Relaxed structures: Ga2PSb

A uniaxial stress strained Ga2PSb along [0001]. Positive strain is tensile. Indices refer to the conventional cell of the ordered crystal (R3m). On the cubic axes of the simpler crystal in which P and Sb aren't told apart, [0001] is of the type <111>. The atoms and the rest of the lattice relaxed, so that the only stress is the imposed one.

Ga2PSb (R3m), relaxed in BEEF-vdW (VASP):
{"group": "R3m", "cell": {"a": 4.165, "c": 20.491}, "sites": [["Ga", "3a", 0, 0, 0.5071], ["Ga", "3a", 0, 0, 0.9921], ["P", "3a", 0, 0, 0.8755], ["Sb", "3a", 0, 0, 0.3754]]}

Ga2PSb (R3m), -2.4% uniaxial strain along [0001], relaxed in r2SCAN (our DFT code):
{"group": "R3m", "cell": {"a": 4.117, "c": 19.669}, "sites": [["Ga", "3a", 0, 0, 0.0069], ["Ga", "3a", 0, 0, 0.4925], ["P", "3a", 0, 0, 0.1254], ["Sb", "3a", 0, 0, 0.6252]]}

Ga2PSb (R3m), -2.4% uniaxial strain along [0001], relaxed in PBEsol (our DFT code):
{"group": "R3m", "cell": {"a": 4.105, "c": 19.616}, "sites": [["Ga", "3a", 0, 0, 0.5079], ["Ga", "3a", 0, 0, 0.9928], ["P", "3a", 0, 0, 0.8742], ["Sb", "3a", 0, 0, 0.3751]]}

Ga2PSb (R3m), -2.4% uniaxial strain along [0001], relaxed in BEEF-vdW (VASP):
{"group": "R3m", "cell": {"a": 4.186, "c": 20.0}, "sites": [["Ga", "3a", 0, 0, 0.5077], ["Ga", "3a", 0, 0, 0.9928], ["P", "3a", 0, 0, 0.8746], ["Sb", "3a", 0, 0, 0.3748]]}

Ga2PSb (R3m), -1.2% uniaxial strain along [0001], relaxed in r2SCAN (our DFT code):
{"group": "R3m", "cell": {"a": 4.107, "c": 19.911}, "sites": [["Ga", "3a", 0, 0, 0.0073], ["Ga", "3a", 0, 0, 0.4928], ["P", "3a", 0, 0, 0.125], ["Sb", "3a", 0, 0, 0.6248]]}

Ga2PSb (R3m), -1.2% uniaxial strain along [0001], relaxed in PBEsol (our DFT code):
{"group": "R3m", "cell": {"a": 4.094, "c": 19.857}, "sites": [["Ga", "3a", 0, 0, 0.0076], ["Ga", "3a", 0, 0, 0.4925], ["P", "3a", 0, 0, 0.1253], ["Sb", "3a", 0, 0, 0.6246]]}

Ga2PSb (R3m), -1.2% uniaxial strain along [0001], relaxed in BEEF-vdW (VASP):
{"group": "R3m", "cell": {"a": 4.175, "c": 20.245}, "sites": [["Ga", "3a", 0, 0, 0.5074], ["Ga", "3a", 0, 0, 0.9924], ["P", "3a", 0, 0, 0.8751], ["Sb", "3a", 0, 0, 0.3751]]}

Ga2PSb (R3m), +1.2% uniaxial strain along [0001], relaxed in r2SCAN (our DFT code):
{"group": "R3m", "cell": {"a": 4.088, "c": 20.395}, "sites": [["Ga", "3a", 0, 0, 0.5067], ["Ga", "3a", 0, 0, 0.992], ["P", "3a", 0, 0, 0.8757], ["Sb", "3a", 0, 0, 0.3757]]}

Ga2PSb (R3m), +1.2% uniaxial strain along [0001], relaxed in PBEsol (our DFT code):
{"group": "R3m", "cell": {"a": 4.074, "c": 20.339}, "sites": [["Ga", "3a", 0, 0, 0.0083], ["Ga", "3a", 0, 0, 0.4931], ["P", "3a", 0, 0, 0.1245], ["Sb", "3a", 0, 0, 0.624]]}

Ga2PSb (R3m), +1.2% uniaxial strain along [0001], relaxed in BEEF-vdW (VASP):
{"group": "R3m", "cell": {"a": 4.157, "c": 20.737}, "sites": [["Ga", "3a", 0, 0, 0.5069], ["Ga", "3a", 0, 0, 0.9917], ["P", "3a", 0, 0, 0.8758], ["Sb", "3a", 0, 0, 0.3756]]}

Ga2PSb (R3m), +2.4% uniaxial strain along [0001], relaxed in r2SCAN (our DFT code):
{"group": "R3m", "cell": {"a": 4.08, "c": 20.637}, "sites": [["Ga", "3a", 0, 0, 0.0083], ["Ga", "3a", 0, 0, 0.4935], ["P", "3a", 0, 0, 0.124], ["Sb", "3a", 0, 0, 0.6241]]}

Ga2PSb (R3m), +2.4% uniaxial strain along [0001], relaxed in PBEsol (our DFT code):
{"group": "R3m", "cell": {"a": 4.065, "c": 20.581}, "sites": [["Ga", "3a", 0, 0, 0.5067], ["Ga", "3a", 0, 0, 0.9914], ["P", "3a", 0, 0, 0.8758], ["Sb", "3a", 0, 0, 0.3762]]}

Ga2PSb (R3m), +2.4% uniaxial strain along [0001], relaxed in BEEF-vdW (VASP):
{"group": "R3m", "cell": {"a": 4.149, "c": 20.983}, "sites": [["Ga", "3a", 0, 0, 0.5068], ["Ga", "3a", 0, 0, 0.9913], ["P", "3a", 0, 0, 0.8761], ["Sb", "3a", 0, 0, 0.3758]]}

Ga2PSb (R3m), +2.4% uniaxial strain along [0001], other dimensions held, relaxed in r2SCAN (our DFT code):
{"group": "R3m", "cell": {"a": 4.097, "c": 20.637}, "sites": [["Ga", "3a", 0, 0, 0.0082], ["Ga", "3a", 0, 0, 0.4935], ["P", "3a", 0, 0, 0.124], ["Sb", "3a", 0, 0, 0.6243]]}

Ga2PSb (R3m), +2.4% uniaxial strain along [0001], other dimensions held, relaxed in PBEsol (our DFT code):
{"group": "R3m", "cell": {"a": 4.083, "c": 20.581}, "sites": [["Ga", "3a", 0, 0, 0.5067], ["Ga", "3a", 0, 0, 0.9915], ["P", "3a", 0, 0, 0.8758], ["Sb", "3a", 0, 0, 0.376]]}

Ga2PSb (R3m), +2.4% uniaxial strain along [0001], other dimensions held, relaxed in BEEF-vdW (VASP):
{"group": "R3m", "cell": {"a": 4.165, "c": 20.983}, "sites": [["Ga", "3a", 0, 0, 0.0085], ["Ga", "3a", 0, 0, 0.4932], ["P", "3a", 0, 0, 0.1239], ["Sb", "3a", 0, 0, 0.6244]]}
